Computed properties of Mg8N4HF3 (R-3m)

This crystal was built from Ca2NF (Fd-3m) by replacing Ca by Mg, then replacing 25% of the F by H in an ordered pattern.

How was it computed?
We optimised the atoms and lattice with plane-wave HSE06 in VASP, keeping the symmetry. We then ran the hybrid LC-ωPBE (VASP) on the result. For comparison we relaxed it with r2SCAN (VASP).

Computing times, on virtual CPUs of a shared Intel Xeon server
Method | k-points | One run
HSE06 (VASP) | 2×2×2 | 8.4 min on 1 CPU
r2SCAN (VASP) | 5×5×5 | 3.9 min on 2 CPUs
LC-ωPBE (VASP) | 3×3×3 | 6.3 min on 6 CPUs
HSE06+BSE (VASP) | 6×6×6 | 30 min on 16 CPUs
One run is the wall time to compute the 16-atom cell from scratch, at fixed geometry with those k-points, plus any analysis of its bands, orbitals and charges, which differs between methods. Semilocal runs correct the energies, forces and stresses of HSE06 (VASP) for a coarse k-mesh, and a single run's time leaves them out. The time of a method with +BSE in its name includes its semilocal bands and screening, but not the run whose gap it borrows.

A machine-learned potential finds that this structure, once disturbed, distorts and gains at least 17 meV per atom. The LC-ωPBE k-mesh misses a band edge, which was reached by a step of 0.08 eV along the r2SCAN bands. Optical values are for the mean permittivity over polarisations, from direct transitions, broadened by 0.1 eV or more, and lack excitons, local fields and phonons. They have a k-mesh of their own (8×8×8), which can leave them a few per cent off. For LC-ωPBE they come from the transitions of r2SCAN, all moved by the difference between the direct gaps, which can jump by a few tenths of an eV where that gap changes its k-point or its bands. For HSE06 they come from its own bands, often on a coarser mesh. The onset of absorption is not the band gap. In tests on known crystals, it was typically 23% too low in PBEsol and 8% too low in r2SCAN, but 9% too high with the hybrid HSE06. LC-ωPBE is a long-range-corrected hybrid that was made for molecules, and leaves out a solid's screening. LC-ωPBE typically makes a semiconductor's gap 4.5 eV too wide. The HSE06 k-mesh is coarse, which can put its gap about 0.1 eV off.

Where are the atoms?
The crystal is trigonal (R-3m). Its primitive cell in extended XYZ format, in Å:
16
Lattice="0.0051 4.4528 4.4528 4.4528 0.0051 4.4528 4.4528 4.4528 0.0051" pbc="T T T"
N 5.569 5.569 5.569
N 5.567 3.343 3.343
N 3.343 3.343 5.567
N 3.343 5.567 3.343
H 1.114 1.114 1.114
F 1.116 3.34 3.34
F 3.34 3.34 1.116
F 3.34 1.116 3.34
Mg 7.647 7.647 7.647
Mg 3.492 3.492 3.492
Mg 3.496 5.42 5.42
Mg 7.642 5.719 5.719
Mg 5.719 5.719 7.642
Mg 5.42 5.42 3.496
Mg 5.42 3.496 5.42
Mg 5.719 7.642 5.719

What does the calculation predict?
Band gap (eV): HSE06 gives 3.31, r2SCAN gives 2.49, LC-ωPBE gives 8.52
Formation energy (eV/atom): HSE06 gives −1.488, r2SCAN gives −1.631
Volume per atom (Å³): HSE06 gives 11.02, r2SCAN gives 10.97
Onset of strong absorption (10 per μm), in eV: HSE06 gives 4.72, r2SCAN gives 4.09, LC-ωPBE gives 8.82

In HSE06 the gap is nearly direct; the valence edge is mainly N p; the conduction edge is mainly N p and Mg p. Excitons were added by the Bethe-Salpeter equation (HSE06+BSE, in VASP), on r2SCAN bands moved rigidly to the gap of HSE06. In tests, such excitons' binding energies lay 10 to 90% above those of published calculations. The ions are held still. In a polar crystal their screening weakens the real binding, at times severalfold if it is well under 1 eV. The equation's k-mesh and limited bands can put its refractive index 5% off, or 10% near the absorption edge. HSE06's gap is often 1 to 3 eV too narrow in a wide-gap crystal, and about 1 eV in a thin film, which puts the excitons too low by as much, and an index up to 15% too high. In HSE06+BSE, the lowest direct exciton's binding energy is 0.61 eV, the lowest bright exciton's energy is 2.84 eV, the onset of strong absorption is 2.75 eV and the mean refractive index at 589 nm is 2.11. The binding energy counts from the smallest direct gap, and that exciton is dark or weak.